Relaxed structures: Rb4TeSe

In Rb4TeSe, every Rb atom was replaced by K or Cs. Each began in the structure of Rb4TeSe, and the atoms and the lattice relaxed within its symmetry.

Rb4TeSe (P4/mmm), relaxed in HSE06 (our DFT code):
{"group": "P4/mmm", "cell": {"a": 5.867, "c": 8.341}, "sites": [["Rb", "4i", 0, 0.5, 0.2385], ["Se", "1a", 0, 0, 0], ["Te", "1d", 0.5, 0.5, 0.5]]}

Rb4TeSe (P4/mmm), relaxed in PBEsol+D3(BJ)-ATM (our DFT code):
{"group": "P4/mmm", "cell": {"a": 5.665, "c": 8.072}, "sites": [["Rb", "4i", 0, 0.5, 0.2375], ["Se", "1a", 0, 0, 0], ["Te", "1d", 0.5, 0.5, 0.5]]}

Rb4TeSe (P4/mmm), relaxed in vdW-DF3-opt2 (Quantum ESPRESSO):
{"group": "P4/mmm", "cell": {"a": 5.79, "c": 8.239}, "sites": [["Rb", "4i", 0, 0.5, 0.2377], ["Se", "1a", 0, 0, 0], ["Te", "1d", 0.5, 0.5, 0.5]]}

Rb4TeSe (P4/mmm), relaxed in r2SCAN+rVV10 (VASP):
{"group": "P4/mmm", "cell": {"a": 5.815, "c": 8.276}, "sites": [["Rb", "4i", 0, 0.5, 0.2372], ["Se", "1a", 0, 0, 0], ["Te", "1d", 0.5, 0.5, 0.5]]}

Rb4TeSe (P4/mmm), relaxed in HISS+SOC (our DFT code):
{"group": "P4/mmm", "cell": {"a": 5.846, "c": 8.314}, "sites": [["Rb", "4i", 0, 0.5, 0.2381], ["Se", "1a", 0, 0, 0], ["Te", "1d", 0.5, 0.5, 0.5]]}

Rb4TeSe (P4/mmm), relaxed in vdW-DF-cx (SIESTA):
{"group": "P4/mmm", "cell": {"a": 5.801, "c": 8.258}, "sites": [["Rb", "4i", 0, 0.5, 0.2381], ["Se", "1a", 0, 0, 0], ["Te", "1d", 0.5, 0.5, 0.5]]}

K4TeSe (P4/mmm), relaxed in HSE06 (our DFT code):
{"group": "P4/mmm", "cell": {"a": 5.612, "c": 7.978}, "sites": [["K", "4i", 0, 0.5, 0.2384], ["Se", "1a", 0, 0, 0], ["Te", "1d", 0.5, 0.5, 0.5]]}

K4TeSe (P4/mmm), relaxed in PBEsol+D3(BJ)-ATM (our DFT code):
{"group": "P4/mmm", "cell": {"a": 5.432, "c": 7.738}, "sites": [["K", "4i", 0, 0.5, 0.2375], ["Se", "1a", 0, 0, 0], ["Te", "1d", 0.5, 0.5, 0.5]]}

K4TeSe (P4/mmm), relaxed in vdW-DF3-opt2 (Quantum ESPRESSO):
{"group": "P4/mmm", "cell": {"a": 5.541, "c": 7.884}, "sites": [["K", "4i", 0, 0.5, 0.2377], ["Se", "1a", 0, 0, 0], ["Te", "1d", 0.5, 0.5, 0.5]]}

K4TeSe (P4/mmm), relaxed in r2SCAN+rVV10 (VASP):
{"group": "P4/mmm", "cell": {"a": 5.562, "c": 7.911}, "sites": [["K", "4i", 0, 0.5, 0.2374], ["Se", "1a", 0, 0, 0], ["Te", "1d", 0.5, 0.5, 0.5]]}

K4TeSe (P4/mmm), relaxed in HISS+SOC (our DFT code):
{"group": "P4/mmm", "cell": {"a": 5.601, "c": 7.965}, "sites": [["K", "4i", 0, 0.5, 0.2381], ["Se", "1a", 0, 0, 0], ["Te", "1d", 0.5, 0.5, 0.5]]}

K4TeSe (P4/mmm), relaxed in vdW-DF-cx (SIESTA):
{"group": "P4/mmm", "cell": {"a": 5.581, "c": 7.938}, "sites": [["K", "4i", 0, 0.5, 0.2382], ["Se", "1a", 0, 0, 0], ["Te", "1d", 0.5, 0.5, 0.5]]}

Cs4TeSe (P4/mmm), relaxed in HSE06 (our DFT code):
{"group": "P4/mmm", "cell": {"a": 6.143, "c": 8.745}, "sites": [["Cs", "4i", 0, 0.5, 0.2382], ["Se", "1a", 0, 0, 0], ["Te", "1d", 0.5, 0.5, 0.5]]}

Cs4TeSe (P4/mmm), relaxed in PBEsol+D3(BJ)-ATM (our DFT code):
{"group": "P4/mmm", "cell": {"a": 5.897, "c": 8.432}, "sites": [["Cs", "4i", 0, 0.5, 0.2367], ["Se", "1a", 0, 0, 0], ["Te", "1d", 0.5, 0.5, 0.5]]}

Cs4TeSe (P4/mmm), relaxed in vdW-DF3-opt2 (Quantum ESPRESSO):
{"group": "P4/mmm", "cell": {"a": 6.033, "c": 8.613}, "sites": [["Cs", "4i", 0, 0.5, 0.2369], ["Se", "1a", 0, 0, 0], ["Te", "1d", 0.5, 0.5, 0.5]]}

Cs4TeSe (P4/mmm), relaxed in r2SCAN+rVV10 (VASP):
{"group": "P4/mmm", "cell": {"a": 6.076, "c": 8.683}, "sites": [["Cs", "4i", 0, 0.5, 0.2367], ["Se", "1a", 0, 0, 0], ["Te", "1d", 0.5, 0.5, 0.5]]}

Cs4TeSe (P4/mmm), relaxed in HISS+SOC (our DFT code):
{"group": "P4/mmm", "cell": {"a": 6.115, "c": 8.708}, "sites": [["Cs", "4i", 0, 0.5, 0.2376], ["Se", "1a", 0, 0, 0], ["Te", "1d", 0.5, 0.5, 0.5]]}

Cs4TeSe (P4/mmm), relaxed in vdW-DF-cx (SIESTA):
{"group": "P4/mmm", "cell": {"a": 6.01, "c": 8.577}, "sites": [["Cs", "4i", 0, 0.5, 0.2372], ["Se", "1a", 0, 0, 0], ["Te", "1d", 0.5, 0.5, 0.5]]}

K4TeSe (P4/mmm), held on the lattice of Rb4TeSe, relaxed in HSE06 (our DFT code):
{"group": "P4/mmm", "cell": {"a": 5.867, "c": 8.341}, "sites": [["K", "4i", 0, 0.5, 0.24], ["Se", "1a", 0, 0, 0], ["Te", "1d", 0.5, 0.5, 0.5]]}

K4TeSe (P4/mmm), held on the lattice of Rb4TeSe, relaxed in PBEsol (VASP):
{"group": "P4/mmm", "cell": {"a": 5.785, "c": 8.23}, "sites": [["K", "4i", 0, 0.5, 0.2397], ["Se", "1a", 0, 0, 0], ["Te", "1d", 0.5, 0.5, 0.5]]}

K4TeSe (P4/mmm), held on the lattice of Rb4TeSe, relaxed in r2SCAN (our DFT code):
{"group": "P4/mmm", "cell": {"a": 5.859, "c": 8.332}, "sites": [["K", "4i", 0, 0.5, 0.2395], ["Se", "1a", 0, 0, 0], ["Te", "1d", 0.5, 0.5, 0.5]]}

K4TeSe (P4/mmm), held on the lattice of Rb4TeSe, relaxed in PBEsol+D3(BJ)-ATM (our DFT code):
{"group": "P4/mmm", "cell": {"a": 5.665, "c": 8.072}, "sites": [["K", "4i", 0, 0.5, 0.239], ["Se", "1a", 0, 0, 0], ["Te", "1d", 0.5, 0.5, 0.5]]}

K4TeSe (P4/mmm), held on the lattice of Rb4TeSe, relaxed in vdW-DF3-opt2 (Quantum ESPRESSO):
{"group": "P4/mmm", "cell": {"a": 5.79, "c": 8.239}, "sites": [["K", "4i", 0, 0.5, 0.2393], ["Se", "1a", 0, 0, 0], ["Te", "1d", 0.5, 0.5, 0.5]]}

K4TeSe (P4/mmm), held on the lattice of Rb4TeSe, relaxed in r2SCAN+rVV10 (VASP):
{"group": "P4/mmm", "cell": {"a": 5.816, "c": 8.276}, "sites": [["K", "4i", 0, 0.5, 0.239], ["Se", "1a", 0, 0, 0], ["Te", "1d", 0.5, 0.5, 0.5]]}

K4TeSe (P4/mmm), held on the lattice of Rb4TeSe, relaxed in HISS+SOC (our DFT code):
{"group": "P4/mmm", "cell": {"a": 5.846, "c": 8.314}, "sites": [["K", "4i", 0, 0.5, 0.2395], ["Se", "1a", 0, 0, 0], ["Te", "1d", 0.5, 0.5, 0.5]]}

K4TeSe (P4/mmm), held on the lattice of Rb4TeSe, relaxed in vdW-DF-cx (SIESTA):
{"group": "P4/mmm", "cell": {"a": 5.801, "c": 8.258}, "sites": [["K", "4i", 0, 0.5, 0.2394], ["Se", "1a", 0, 0, 0], ["Te", "1d", 0.5, 0.5, 0.5]]}
